Relaxed structures: Ge4SSeTe2

In Ge4SSeTe2, every Ge atom was replaced by Sn or Pb. Each began in the structure of Ge4SSeTe2, and the atoms and the lattice relaxed within its symmetry.

Ge4SSeTe2 (C2/m), unstable to distortion according to a learned potential, relaxed in LDA (GPAW):
{"group": "C2/m", "cell": {"a": 13.129, "b": 3.986, "c": 6.904, "beta": 100.11}, "sites": [["Ge", "4i", 0.1126, 0.5, 0.3786], ["Ge", "4i", 0.1153, 0, 0.864], ["S", "2c", 0, 0, 0.5], ["Se", "2b", 0, 0.5, 0], ["Te", "4i", 0.2464, 0, 0.2494]]}

Sn4SSeTe2 (C2/m), relaxed in LDA (GPAW):
{"group": "C2/m", "cell": {"a": 13.984, "b": 4.255, "c": 7.365, "beta": 100.11}, "sites": [["S", "2c", 0, 0, 0.5], ["Se", "2b", 0, 0.5, 0], ["Sn", "4i", 0.1122, 0.5, 0.3784], ["Sn", "4i", 0.1152, 0, 0.8643], ["Te", "4i", 0.2461, 0, 0.2492]]}

Pb4SSeTe2 (C2/m), relaxed in LDA (GPAW):
{"group": "C2/m", "cell": {"a": 14.387, "b": 4.349, "c": 7.532, "beta": 100.04}, "sites": [["Pb", "4i", 0.1129, 0.5, 0.3784], ["Pb", "4i", 0.1156, 0, 0.8644], ["S", "2c", 0, 0, 0.5], ["Se", "2b", 0, 0.5, 0], ["Te", "4i", 0.2462, 0, 0.249]]}

Sn4SSeTe2 (C2/m), held on the lattice of Ge4SSeTe2, relaxed in LDA (GPAW):
{"group": "C2/m", "cell": {"a": 13.132, "b": 3.986, "c": 6.904, "beta": 100.12}, "sites": [["S", "2c", 0, 0, 0.5], ["Se", "2b", 0, 0.5, 0], ["Sn", "4i", 0.1106, 0.5, 0.3797], ["Sn", "4i", 0.1145, 0, 0.8619], ["Te", "4i", 0.2447, 0, 0.2489]]}
